Relaxed structures: ScZrNi2

One point defect at a time was put into ScZrNi2: Sc vacancy; Sc-on-Ni antisite; Zr-on-Ni antisite. The perfect cell has 32 atoms. Its lattice was held, and the atoms relaxed.

ScZrNi2 (Fm-3m), relaxed in r2SCAN (VASP):
{"group": "Fm-3m", "cell": {"a": 6.346}, "sites": [["Ni", "8c", 0.25, 0.25, 0.25], ["Sc", "4a", 0, 0, 0], ["Zr", "4b", 0, 0, 0.5]]}

A neutral Sc vacancy in ScZrNi2 (Fm-3m), 32-atom cell, relaxed in r2SCAN (VASP):
{"group": "Fm-3m", "cell": {"a": 12.692}, "sites": [["Ni", "32f", 0.1212, 0.1212, 0.3788], ["Ni", "32f", 0.1337, 0.1337, 0.1337], ["Sc", "4b", 0, 0, 0.5], ["Sc", "24d", 0, 0.25, 0.25], ["Zr", "8c", 0.25, 0.25, 0.25], ["Zr", "24e", 0, 0, 0.2343]]}

A neutral Sc vacancy in ScZrNi2 (Fm-3m), 32-atom cell, relaxed in PBEsol (VASP):
{"group": "Fm-3m", "cell": {"a": 12.587}, "sites": [["Ni", "32f", 0.1211, 0.1211, 0.3789], ["Ni", "32f", 0.1333, 0.1333, 0.1333], ["Sc", "4b", 0, 0, 0.5], ["Sc", "24d", 0, 0.25, 0.25], ["Zr", "8c", 0.25, 0.25, 0.25], ["Zr", "24e", 0, 0, 0.2352]]}

A neutral Sc-on-Ni antisite in ScZrNi2 (Fm-3m), 32-atom cell, relaxed in r2SCAN (VASP):
{"group": "F-43m", "cell": {"a": 12.692}, "sites": [["Ni", "4b", 0, 0, 0.5], ["Ni", "4c", 0.25, 0.25, 0.25], ["Ni", "4d", 0.25, 0.25, 0.75], ["Ni", "24f", 0, 0, 0.2375], ["Ni", "24g", 0.0028, 0.25, 0.25], ["Sc", "4a", 0, 0, 0], ["Sc", "16e", 0.1228, 0.1228, 0.6228], ["Sc", "16e", 0.1308, 0.1308, 0.1308], ["Zr", "16e", 0.1224, 0.1224, 0.3776], ["Zr", "16e", 0.1311, 0.1311, 0.8689]]}

A neutral Sc-on-Ni antisite in ScZrNi2 (Fm-3m), 32-atom cell, relaxed in PBEsol (VASP):
{"group": "F-43m", "cell": {"a": 12.587}, "sites": [["Ni", "4b", 0, 0, 0.5], ["Ni", "4c", 0.25, 0.25, 0.25], ["Ni", "4d", 0.25, 0.25, 0.75], ["Ni", "24f", 0, 0, 0.2402], ["Ni", "24g", 0.0025, 0.25, 0.25], ["Sc", "4a", 0, 0, 0], ["Sc", "16e", 0.1233, 0.1233, 0.6233], ["Sc", "16e", 0.1306, 0.1306, 0.1306], ["Zr", "16e", 0.1225, 0.1225, 0.3775], ["Zr", "16e", 0.1305, 0.1305, 0.8695]]}

A neutral Zr-on-Ni antisite in ScZrNi2 (Fm-3m), 32-atom cell, relaxed in r2SCAN (VASP):
{"group": "F-43m", "cell": {"a": 12.692}, "sites": [["Ni", "4b", 0, 0, 0.5], ["Ni", "4c", 0.25, 0.25, 0.25], ["Ni", "4d", 0.25, 0.25, 0.75], ["Ni", "24f", 0, 0, 0.2465], ["Ni", "24g", 0.004, 0.25, 0.25], ["Sc", "16e", 0.1246, 0.1246, 0.6246], ["Sc", "16e", 0.1307, 0.1307, 0.1307], ["Zr", "4a", 0, 0, 0], ["Zr", "16e", 0.1223, 0.1223, 0.3777], ["Zr", "16e", 0.1289, 0.1289, 0.8711]]}

A neutral Zr-on-Ni antisite in ScZrNi2 (Fm-3m), 32-atom cell, relaxed in PBEsol (VASP):
{"group": "F-43m", "cell": {"a": 12.587}, "sites": [["Ni", "4b", 0, 0, 0.5], ["Ni", "4c", 0.25, 0.25, 0.25], ["Ni", "4d", 0.25, 0.25, 0.75], ["Ni", "24f", 0, 0, 0.248], ["Ni", "24g", 0.0033, 0.25, 0.25], ["Sc", "16e", 0.1248, 0.1248, 0.6248], ["Sc", "16e", 0.1303, 0.1303, 0.1303], ["Zr", "4a", 0, 0, 0], ["Zr", "16e", 0.1226, 0.1226, 0.3774], ["Zr", "16e", 0.1283, 0.1283, 0.8717]]}
